Relaxed structures: HfZr2Ag

The outermost plane of Zr on both faces of a (110) film of HfZr2Ag was replaced by Sc, Ti or Nb. The film has 16 atoms in its cell. They relaxed, at the in-plane lattice that an earlier step gave it.

A (110) film of HfZr2Ag, about 9 Å thick, relaxed in PBEsol:
16
Lattice="8.3468 0 0 0 4.4476 0 0 0 19.6712" pbc="T T F"
Zr 2.176 0 6.522
Zr 6.171 0 6.522
Hf 0 2.224 6.662
Ag 4.173 2.224 6.656
Hf 0 0 8.685
Ag 4.173 0 8.72
Zr 2.132 2.224 8.693
Zr 6.215 2.224 8.693
Zr 2.132 0 10.978
Zr 6.215 0 10.978
Hf 0 2.224 10.987
Ag 4.173 2.224 10.951
Hf 0 0 13.009
Ag 4.173 0 13.015
Zr 2.176 2.224 13.149
Zr 6.171 2.224 13.149

A (110) film of HfZr2Ag, about 9 Å thick, relaxed in r2SCAN:
16
Lattice="8.3468 0 0 0 4.4476 0 0 0 19.6712" pbc="T T F"
Zr 2.145 0 6.429
Zr 6.202 0 6.429
Hf 0 2.224 6.628
Ag 4.173 2.224 6.554
Ag 4.173 0 8.644
Hf 0 0 8.683
Zr 2.152 2.224 8.67
Zr 6.195 2.224 8.67
Zr 2.152 0 11.001
Zr 6.195 0 11.001
Hf 0 2.224 10.989
Ag 4.173 2.224 11.027
Hf 0 0 13.043
Ag 4.173 0 13.117
Zr 2.145 2.224 13.242
Zr 6.202 2.224 13.242

A (110) film of HfZr2Ag, about 9 Å thick, with Sc for the outermost Zr, relaxed in PBEsol:
16
Lattice="8.3468 0 0 0 4.4476 0 0 0 19.6282" pbc="T T F"
Sc 2.298 0 6.504
Sc 6.049 0 6.504
Hf 0 2.224 6.627
Ag 4.173 2.224 6.687
Hf 0 0 8.587
Ag 4.173 0 8.747
Zr 2.088 2.224 8.694
Zr 6.258 2.224 8.694
Zr 2.088 0 10.934
Zr 6.258 0 10.934
Ag 4.173 2.224 10.882
Hf 0 2.224 11.041
Ag 4.173 0 12.942
Hf 0 0 13.001
Sc 2.298 2.224 13.125
Sc 6.049 2.224 13.125

A (110) film of HfZr2Ag, about 9 Å thick, with Sc for the outermost Zr, relaxed in r2SCAN:
16
Lattice="8.3468 0 0 0 4.4476 0 0 0 19.6282" pbc="T T F"
Sc 2.308 0 6.439
Sc 6.039 0 6.439
Hf 0 2.224 6.556
Ag 4.173 2.224 6.607
Hf 0 0 8.553
Ag 4.173 0 8.718
Zr 2.092 2.224 8.671
Zr 6.255 2.224 8.671
Ag 4.173 2.224 10.911
Zr 2.092 0 10.957
Zr 6.255 0 10.957
Hf 0 2.224 11.075
Ag 4.173 0 13.021
Hf 0 0 13.072
Sc 2.308 2.224 13.189
Sc 6.039 2.224 13.189

A (110) film of HfZr2Ag, about 9 Å thick, with Ti for the outermost Zr, spin-polarized, relaxed in PBEsol:
16
Lattice="8.3468 0 0 0 4.4476 0 0 0 19.6282" pbc="T T F"
Hf 0 2.224 6.568
Ti 2.204 0 6.724
Ti 6.142 0 6.724
Ag 4.173 2.224 6.686
Hf 0 0 8.596
Zr 2.098 2.224 8.678
Zr 6.249 2.224 8.678
Ag 4.173 0 8.753
Zr 2.098 0 10.95
Zr 6.249 0 10.95
Ag 4.173 2.224 10.875
Hf 0 2.224 11.032
Ag 4.173 0 12.942
Ti 2.204 2.224 12.904
Ti 6.142 2.224 12.904
Hf 0 0 13.06

A (110) film of HfZr2Ag, about 9 Å thick, with Ti for the outermost Zr, spin-polarized, relaxed in r2SCAN:
16
Lattice="8.3468 0 0 0 4.4476 0 0 0 19.6282" pbc="T T F"
Hf 0 2.224 6.509
Ti 2.166 0 6.612
Ti 6.181 0 6.612
Ag 4.173 2.224 6.591
Hf 0 0 8.589
Ag 4.173 0 8.715
Zr 2.111 2.224 8.654
Zr 6.235 2.224 8.654
Ag 4.173 2.224 10.913
Zr 2.111 0 10.974
Zr 6.235 0 10.974
Hf 0 2.224 11.039
Ag 4.173 0 13.037
Ti 2.166 2.224 13.016
Ti 6.181 2.224 13.016
Hf 0 0 13.12

A (110) film of HfZr2Ag, about 9 Å thick, with Nb for the outermost Zr, relaxed in PBEsol:
16
Lattice="8.3468 0 0 0 4.4476 0 0 0 19.6282" pbc="T T F"
Hf 0 2.224 6.503
Ag 4.173 2.224 6.593
Nb 1.87 0 6.712
Nb 6.477 0 6.712
Ag 4.173 0 8.558
Zr 2.173 2.224 8.648
Zr 6.174 2.224 8.648
Hf 0 0 8.766
Hf 0 2.224 10.863
Zr 2.173 0 10.98
Zr 6.174 0 10.98
Ag 4.173 2.224 11.07
Nb 1.87 2.224 12.916
Nb 6.477 2.224 12.916
Ag 4.173 0 13.035
Hf 0 0 13.125

A (110) film of HfZr2Ag, about 9 Å thick, with Nb for the outermost Zr, relaxed in r2SCAN:
16
Lattice="8.3468 0 0 0 4.4476 0 0 0 19.6282" pbc="T T F"
Hf 0 2.224 6.407
Ag 4.173 2.224 6.506
Nb 1.852 0 6.609
Nb 6.495 0 6.609
Ag 4.173 0 8.484
Zr 2.171 2.224 8.613
Zr 6.176 2.224 8.613
Hf 0 0 8.731
Hf 0 2.224 10.897
Zr 2.171 0 11.015
Zr 6.176 0 11.015
Ag 4.173 2.224 11.144
Nb 1.852 2.224 13.019
Nb 6.495 2.224 13.019
Ag 4.173 0 13.122
Hf 0 0 13.221
